Relaxed structures: ReTcO6

In ReTcO6, every Re atom was replaced by W or Os. Each began in the structure of ReTcO6, and the atoms and the lattice relaxed within its symmetry.

WTcO6 (P4/mmm), held on the lattice of ReTcO6, relaxed in PBEsol (VASP):
{"group": "P4/mmm", "cell": {"a": 5.296, "c": 3.745}, "sites": [["O", "1a", 0, 0, 0], ["O", "1c", 0.5, 0.5, 0], ["O", "4k", 0.2531, 0.2531, 0.5], ["Tc", "1d", 0.5, 0.5, 0.5], ["W", "1b", 0, 0, 0.5]]}
